Relaxed structures: In3Ga2Al3As8

In In3Ga2Al3As8, one Al atom in 9 (site 1 of 3) was replaced by B, Ge or Sn. All runs used one cell of 48 atoms, in which the atoms and the lattice relaxed.

In3Ga2Al3As8 (Cm), relaxed in r2SCAN:
{"group": "Cm", "cell": {"a": 13.696, "b": 4.127, "c": 14.285, "beta": 100.05}, "sites": [["Al", "2a", 0.0016, 0, 0], ["Al", "2a", 0.2476, 0.5, 0.1215], ["Al", "2a", 0.2482, 0, 0.3741], ["As", "2a", 0.0646, 0.5, 0.0834], ["As", "2a", 0.0678, 0, 0.342], ["As", "2a", 0.0696, 0.5, 0.5978], ["As", "2a", 0.0721, 0, 0.8556], ["As", "2a", 0.3012, 0, 0.2152], ["As", "2a", 0.3031, 0.5, 0.4671], ["As", "2a", 0.3062, 0, 0.7193], ["As", "2a", 0.3172, 0.5, 0.97], ["Ga", "2a", 0.2501, 0.5, 0.6263], ["Ga", "2a", 0.2544, 0, 0.8786], ["In", "2a", 0.0015, 0.5, 0.7561], ["In", "2a", 0.4968, 0, 0.2433], ["In", "2a", 0.498, 0.5, 0.4996]]}

In3Ga2Al3As8 (Cm), relaxed in PBEsol:
{"group": "Cm", "cell": {"a": 13.662, "b": 4.121, "c": 14.25, "beta": 100.11}, "sites": [["Al", "2a", 0.0012, 0, 0.0001], ["Al", "2a", 0.2479, 0.5, 0.1215], ["Al", "2a", 0.2486, 0, 0.3742], ["As", "2a", 0.0646, 0.5, 0.0835], ["As", "2a", 0.0677, 0, 0.342], ["As", "2a", 0.0695, 0.5, 0.5978], ["As", "2a", 0.072, 0, 0.8554], ["As", "2a", 0.3014, 0, 0.2152], ["As", "2a", 0.3032, 0.5, 0.4675], ["As", "2a", 0.3061, 0, 0.7193], ["As", "2a", 0.3168, 0.5, 0.9696], ["Ga", "2a", 0.2503, 0.5, 0.6265], ["Ga", "2a", 0.2544, 0, 0.8785], ["In", "2a", 0.0014, 0.5, 0.7561], ["In", "2a", 0.4969, 0, 0.2433], ["In", "2a", 0.498, 0.5, 0.4996]]}

In3Ga2Al3As8 (Cm), relaxed in r2SCAN+D3(BJ):
{"group": "Cm", "cell": {"a": 13.633, "b": 4.107, "c": 14.216, "beta": 100.05}, "sites": [["Al", "2a", 0.0015, 0, 0.0001], ["Al", "2a", 0.2476, 0.5, 0.1215], ["Al", "2a", 0.2483, 0, 0.3741], ["As", "2a", 0.0646, 0.5, 0.0834], ["As", "2a", 0.0678, 0, 0.342], ["As", "2a", 0.0697, 0.5, 0.5978], ["As", "2a", 0.0723, 0, 0.8557], ["As", "2a", 0.301, 0, 0.2152], ["As", "2a", 0.303, 0.5, 0.4672], ["As", "2a", 0.3062, 0, 0.7194], ["As", "2a", 0.3172, 0.5, 0.9699], ["Ga", "2a", 0.2503, 0.5, 0.6264], ["Ga", "2a", 0.2545, 0, 0.8786], ["In", "2a", 0.0015, 0.5, 0.7561], ["In", "2a", 0.4966, 0, 0.2432], ["In", "2a", 0.4979, 0.5, 0.4996]]}

B substituting for Al (site 1 of 3) in In3Ga2Al3As8 (Cm), 1 in 9, relaxed in r2SCAN:
48
Lattice="6.7906 6.1456 0.0024 -6.7906 6.1456 -0.0024 -2.4645 0 14.0027" pbc="T T T"
Al -0.042 4.041 0.006
B 6.749 6.146 0.018
Al -0.042 8.25 0.006
As 2.396 4.1 0.415
As -4.673 6.146 0.372
As 2.396 8.191 0.415
Ga 3.115 6.146 1.641
Ga -3.855 4.13 1.669
Ga -3.855 8.161 1.669
As 5.61 6.146 1.8
As -1.408 4.128 1.996
As -1.408 8.163 1.996
In -0.644 2.04 3.332
In -0.644 10.251 3.332
In -0.597 6.146 3.402
As -4.877 4.088 3.927
As 1.994 6.146 3.887
As -4.877 8.203 3.927
Ga 2.478 4.104 5.225
Ga -4.325 6.146 5.221
Ga 2.478 8.187 5.225
As -1.919 2.035 5.588
As -1.926 6.146 5.633
As -1.919 10.257 5.588
In -1.201 4.078 7.008
In -7.978 6.146 6.997
In -1.201 8.213 7.008
As 1.376 4.103 7.461
As -5.403 6.146 7.473
As 1.376 8.188 7.461
Al -4.896 4.086 8.774
Al 1.897 6.146 8.779
Al -4.896 8.205 8.774
As -2.522 4.055 9.247
As 4.286 6.146 9.226
As -2.522 8.236 9.247
In -1.856 6.146 10.609
In -1.794 2.018 10.682
In -1.794 10.273 10.682
As -5.971 4.066 11.021
As 0.751 6.146 10.99
As -5.971 8.225 11.021
Al 1.314 4.148 12.341
Al -5.599 6.146 12.328
Al 1.314 8.143 12.341
As -3.184 6.146 12.861
As -3.064 1.816 12.969
As -3.064 10.475 12.969

B substituting for Al (site 1 of 3) in In3Ga2Al3As8 (Cm), 1 in 9, relaxed in PBEsol:
48
Lattice="6.7712 6.1372 -0.0019 -6.7712 6.1372 0.0019 -2.4662 0 13.9609" pbc="T T T"
Al -0.041 4.03 0.003
B 6.735 6.137 0.013
Al -0.041 8.245 0.003
As 2.391 4.094 0.416
As -4.674 6.137 0.374
As 2.391 8.18 0.416
Ga 3.112 6.137 1.631
Ga -3.853 4.128 1.663
Ga -3.853 8.146 1.663
As 5.601 6.137 1.784
As -1.412 4.128 1.99
As -1.412 8.147 1.99
In -0.647 2.04 3.316
In -0.647 10.234 3.316
In -0.59 6.137 3.391
As -4.868 4.081 3.917
As 1.994 6.137 3.87
As -4.868 8.193 3.917
Ga 2.465 4.099 5.205
Ga -4.32 6.137 5.2
Ga 2.465 8.175 5.205
As -1.914 2.031 5.57
As -1.923 6.137 5.615
As -1.914 10.243 5.57
In -1.202 4.073 6.987
In -7.958 6.137 6.981
In -1.202 8.202 6.987
As 1.368 4.099 7.433
As -5.389 6.137 7.447
As 1.368 8.175 7.433
Al -4.892 4.08 8.747
Al -4.892 8.194 8.747
Al 1.884 6.137 8.753
As -2.518 4.045 9.222
As 4.276 6.137 9.2
As -2.518 8.23 9.222
In -1.868 6.137 10.578
In -1.791 2.016 10.659
In -1.791 10.259 10.659
As -5.956 4.059 10.994
As 0.732 6.137 10.956
As -5.956 8.216 10.994
Al 1.306 4.145 12.305
Al -5.599 6.137 12.3
Al 1.306 8.129 12.305
As -3.185 6.137 12.828
As -3.057 1.799 12.94
As -3.057 10.475 12.94

B substituting for Al (site 1 of 3) in In3Ga2Al3As8 (Cm), 1 in 9, relaxed in r2SCAN+D3(BJ):
48
Lattice="6.7586 6.1161 0.0023 -6.7586 6.1161 -0.0023 -2.4531 0 13.9362" pbc="T T T"
Al -0.042 4.021 0.004
B 6.718 6.116 0.017
Al -0.042 8.211 0.004
As 2.384 4.08 0.413
As -4.652 6.116 0.37
As 2.384 8.152 0.413
Ga 3.101 6.116 1.633
Ga -3.839 4.112 1.66
Ga -3.839 8.121 1.66
As 5.582 6.116 1.791
As -1.405 4.11 1.984
As -1.405 8.122 1.984
In -0.642 2.031 3.316
In -0.642 10.201 3.316
In -0.591 6.116 3.385
As -4.855 4.068 3.908
As 1.987 6.116 3.867
As -4.855 8.164 3.908
Ga 2.463 4.084 5.2
Ga -4.307 6.116 5.194
Ga 2.463 8.148 5.2
As -1.911 2.025 5.561
As -1.918 6.116 5.604
As -1.911 10.207 5.561
In -1.194 4.059 6.975
In -7.938 6.116 6.965
In -1.194 8.173 6.975
As 1.371 4.084 7.425
As -5.375 6.116 7.437
As 1.371 8.148 7.425
Al -4.874 4.067 8.732
Al 1.888 6.116 8.738
Al -4.874 8.166 8.732
As -2.51 4.035 9.204
As 4.267 6.116 9.184
As -2.51 8.197 9.204
In -1.782 2.01 10.634
In -1.846 6.116 10.561
In -1.782 10.222 10.634
As 0.748 6.116 10.938
As -5.939 4.047 10.969
As -5.939 8.186 10.969
Al 1.308 4.128 12.283
Al -5.574 6.116 12.272
Al 1.308 8.104 12.283
As -3.17 6.116 12.802
As -3.049 1.807 12.908
As -3.049 10.425 12.908

Ge substituting for Al (site 1 of 3) in In3Ga2Al3As8 (Cm), 1 in 9, relaxed in r2SCAN:
48
Lattice="6.8754 6.2113 0.0105 -6.8754 6.2113 -0.0105 -2.4785 0 14.0631" pbc="T T T"
Al -0.027 4.158 0.006
Al -0.027 8.264 0.006
As 2.43 4.137 0.426
As -4.403 6.211 0.446
As 2.43 8.286 0.426
Ga -3.793 4.122 1.725
Ga 3.059 6.211 1.695
Ga -3.793 8.3 1.725
As -1.349 4.148 2.036
As -1.349 8.274 2.036
As 5.517 6.211 2.052
In -0.597 2.086 3.422
In -0.614 6.211 3.443
In -0.597 10.336 3.422
As -4.896 4.14 3.959
As 1.982 6.211 3.953
As -4.896 8.282 3.959
Ga 2.519 4.145 5.268
Ga -4.351 6.211 5.263
Ga 2.519 8.277 5.268
As -1.946 2.066 5.643
As -1.946 10.356 5.643
As -1.948 6.211 5.668
In -1.206 4.132 7.033
In -8.077 6.211 7.016
In -1.206 8.29 7.033
As 1.387 4.14 7.504
As -5.487 6.211 7.495
As 1.387 8.283 7.504
Al -4.961 4.14 8.797
Al 1.91 6.211 8.803
Al -4.961 8.282 8.797
As 4.303 6.211 9.25
As -2.566 4.136 9.252
As -2.566 8.287 9.252
In -1.829 2.061 10.625
In -1.833 6.211 10.628
In -1.829 10.361 10.625
As -6.093 4.144 11.033
As 0.782 6.211 11.038
As -6.093 8.278 11.033
Al -5.579 6.211 12.342
Al 1.26 4.142 12.353
Al 1.26 8.28 12.353
As -3.194 2.111 12.869
As -3.164 6.211 12.879
As -3.194 10.312 12.869
Ge 4.367 6.211 14.05

Ge substituting for Al (site 1 of 3) in In3Ga2Al3As8 (Cm), 1 in 9, relaxed in PBEsol:
48
Lattice="6.8645 6.1885 0.0016 -6.8645 6.1885 -0.0016 -2.4928 0 14.0475" pbc="T T T"
Al -0.021 4.134 0.01
Ge 6.836 6.189 0.005
Al -0.021 8.243 0.01
As 2.429 4.122 0.426
As -4.408 6.189 0.443
As 2.429 8.255 0.426
Ga -3.803 4.107 1.731
Ga 3.043 6.189 1.694
Ga -3.803 8.27 1.731
As -1.362 4.137 2.03
As -1.362 8.24 2.03
As 5.498 6.189 2.053
In -0.607 2.089 3.425
In -0.619 6.189 3.441
In -0.607 10.288 3.425
As 1.969 6.189 3.944
As -4.9 4.125 3.959
As -4.9 8.252 3.959
Ga 2.503 4.13 5.256
Ga -4.357 6.189 5.262
Ga 2.503 8.247 5.256
As -1.955 2.059 5.638
As -1.955 10.318 5.638
As -1.955 6.189 5.661
In -1.212 4.118 7.029
In -8.067 6.189 7.014
In -1.212 8.259 7.029
As 1.376 4.125 7.484
As -5.484 6.189 7.488
As 1.376 8.252 7.484
Al -4.964 4.122 8.789
Al 1.895 6.189 8.784
Al -4.964 8.255 8.789
As -2.571 4.116 9.245
As 4.294 6.189 9.225
As -2.571 8.261 9.245
In -1.822 2.048 10.611
In -1.847 6.189 10.616
In -1.822 10.329 10.611
As -6.083 4.121 11.027
As 0.762 6.189 11.012
As -6.083 8.256 11.027
Al 1.242 4.141 12.34
Al -5.586 6.189 12.329
Al 1.242 8.236 12.34
As -3.193 2.073 12.848
As -3.193 10.304 12.848
As -3.173 6.189 12.866

Ge substituting for Al (site 1 of 3) in In3Ga2Al3As8 (Cm), 1 in 9, relaxed in r2SCAN+D3(BJ):
48
Lattice="6.8424 6.1812 0.0106 -6.8424 6.1812 -0.0106 -2.4664 0 13.9927" pbc="T T T"
Al -0.025 4.139 0.005
Al -0.025 8.224 0.005
As 2.418 4.116 0.425
As -4.383 6.181 0.445
As 2.418 8.246 0.425
Ga -3.777 4.103 1.716
Ga 3.044 6.181 1.686
Ga -3.777 8.26 1.716
As -1.345 4.129 2.024
As 5.49 6.181 2.039
As -1.345 8.233 2.024
In -0.593 2.076 3.403
In -0.61 6.181 3.425
In -0.593 10.286 3.403
As -4.872 4.12 3.94
As 1.973 6.181 3.933
As -4.872 8.242 3.94
Ga 2.505 4.125 5.242
Ga -4.332 6.181 5.237
Ga 2.505 8.237 5.242
As -1.938 2.056 5.613
As -1.939 6.181 5.64
As -1.938 10.307 5.613
In -1.198 4.111 6.998
In -8.037 6.181 6.981
In -1.198 8.251 6.998
As 1.382 4.12 7.467
As -5.459 6.181 7.458
As 1.382 8.243 7.467
Al -4.939 4.12 8.753
Al 1.899 6.181 8.758
Al -4.939 8.242 8.753
As -2.554 4.115 9.206
As 4.282 6.181 9.204
As -2.554 8.247 9.206
In -1.818 2.051 10.575
In -1.821 6.181 10.575
In -1.818 10.311 10.575
As -6.062 4.124 10.979
As 0.78 6.181 10.984
As -6.062 8.238 10.979
Al 1.253 4.122 12.293
Al -5.553 6.181 12.282
Al 1.253 8.24 12.293
As -3.179 2.101 12.806
As -3.149 6.181 12.815
As -3.179 10.261 12.806
Ge 4.348 6.181 13.976

Sn substituting for Al (site 1 of 3) in In3Ga2Al3As8 (Cm), 1 in 9, relaxed in r2SCAN:
48
Lattice="6.9072 6.2166 0.0077 -6.9072 6.2166 -0.0077 -2.4959 0 14.1184" pbc="T T T"
Al -0.018 4.173 0.01
Al -0.018 8.26 0.01
As 2.445 4.14 0.427
As 2.445 8.293 0.427
As -4.297 6.217 0.462
Ga 3.03 6.217 1.726
Ga -3.782 4.106 1.751
Ga -3.782 8.327 1.751
As -1.337 4.138 2.049
As -1.337 8.295 2.049
As 5.466 6.217 2.178
In -0.598 2.103 3.486
In -0.631 6.217 3.46
In -0.598 10.33 3.486
As -4.914 4.146 3.977
As 1.962 6.217 3.985
As -4.914 8.287 3.977
Ga 2.525 4.147 5.293
Ga -4.373 6.217 5.292
Ga 2.525 8.286 5.293
As -1.97 2.076 5.69
As -1.968 6.217 5.683
As -1.97 10.357 5.69
In -8.118 6.217 7.048
In -1.213 4.149 7.062
In -1.213 8.284 7.062
As 1.386 4.142 7.531
As -5.521 6.217 7.523
As 1.386 8.291 7.531
Al -4.99 4.145 8.826
Al 1.911 6.217 8.829
Al -4.99 8.288 8.826
As -2.59 4.157 9.273
As 4.309 6.217 9.272
As -2.59 8.276 9.273
In -1.835 2.073 10.617
In -1.835 10.36 10.617
In -1.835 6.217 10.666
As -6.133 4.153 11.064
As 0.784 6.217 11.072
As -6.133 8.28 11.064
Al 1.236 4.139 12.387
Al -5.578 6.217 12.37
Al 1.236 8.295 12.387
As -3.24 2.191 12.842
As -3.24 10.242 12.842
As -3.166 6.217 12.924
Sn 4.394 6.217 14.123

Sn substituting for Al (site 1 of 3) in In3Ga2Al3As8 (Cm), 1 in 9, relaxed in PBEsol:
48
Lattice="6.8899 6.2064 0.0038 -6.8899 6.2064 -0.0038 -2.4975 0 14.0829" pbc="T T T"
Al -0.013 4.165 0.012
Sn 6.871 6.206 0.009
Al -0.013 8.248 0.012
As 2.443 4.134 0.43
As 2.443 8.279 0.43
As -4.291 6.206 0.465
Ga 3.021 6.206 1.72
Ga -3.781 4.099 1.751
Ga -3.781 8.314 1.751
As -1.34 4.134 2.045
As -1.34 8.279 2.045
As 5.451 6.206 2.182
In -0.598 2.105 3.479
In -0.629 6.206 3.45
In -0.598 10.308 3.479
As -4.906 4.139 3.971
As 1.956 6.206 3.972
As -4.906 8.274 3.971
Ga 2.513 4.141 5.274
Ga -4.367 6.206 5.278
Ga 2.513 8.272 5.274
As -1.968 2.073 5.678
As -1.964 6.206 5.669
As -1.968 10.34 5.678
In -1.213 4.143 7.045
In -8.098 6.206 7.032
In -1.213 8.27 7.045
As 1.379 4.136 7.504
As -5.51 6.206 7.502
As 1.379 8.277 7.504
Al -4.985 4.137 8.802
Al 1.898 6.206 8.8
Al -4.985 8.276 8.802
As 4.297 6.206 9.243
As -2.585 4.15 9.252
As -2.585 8.263 9.252
In -1.831 2.068 10.59
In -1.838 6.206 10.642
In -1.831 10.345 10.59
As -6.122 4.143 11.038
As 0.773 6.206 11.039
As -6.122 8.27 11.038
Al -5.578 6.206 12.339
Al 1.224 4.136 12.356
Al 1.224 8.277 12.356
As -3.234 2.182 12.807
As -3.234 10.231 12.807
As -3.167 6.206 12.891

Sn substituting for Al (site 1 of 3) in In3Ga2Al3As8 (Cm), 1 in 9, relaxed in r2SCAN+D3(BJ):
48
Lattice="6.874 6.1861 0.0091 -6.874 6.1861 -0.0091 -2.4808 0 14.0478" pbc="T T T"
Al -0.016 4.152 0.009
Al -0.016 8.22 0.009
As 2.433 4.119 0.427
As 2.433 8.253 0.427
As -4.274 6.186 0.461
Ga -3.765 4.086 1.743
Ga 3.014 6.186 1.717
Ga -3.765 8.287 1.743
As -1.332 4.117 2.037
As -1.332 8.255 2.037
As 5.438 6.186 2.166
In -0.626 6.186 3.441
In -0.593 2.092 3.468
In -0.593 10.28 3.468
As -4.888 4.126 3.958
As 1.954 6.186 3.965
As -4.888 8.246 3.958
Ga 2.512 4.127 5.266
Ga -4.353 6.186 5.265
Ga 2.512 8.246 5.266
As -1.961 2.065 5.661
As -1.958 6.186 5.654
As -1.961 10.307 5.661
In -1.204 4.128 7.027
In -8.075 6.186 7.011
In -1.204 8.244 7.027
As 1.382 4.122 7.494
As -5.492 6.186 7.485
As 1.382 8.251 7.494
Al -4.966 4.125 8.781
Al 1.902 6.186 8.785
Al -4.966 8.247 8.781
As -2.577 4.137 9.227
As 4.289 6.186 9.227
As -2.577 8.236 9.227
In -1.821 2.063 10.565
In -1.821 6.186 10.613
In -1.821 10.309 10.565
As -6.1 4.133 11.009
As 0.785 6.186 11.018
As -6.1 8.239 11.009
Al 1.231 4.119 12.327
Al -5.549 6.186 12.309
Al 1.231 8.254 12.327
As -3.224 2.181 12.778
As -3.224 10.191 12.778
As -3.147 6.186 12.859
Sn 4.378 6.186 14.051
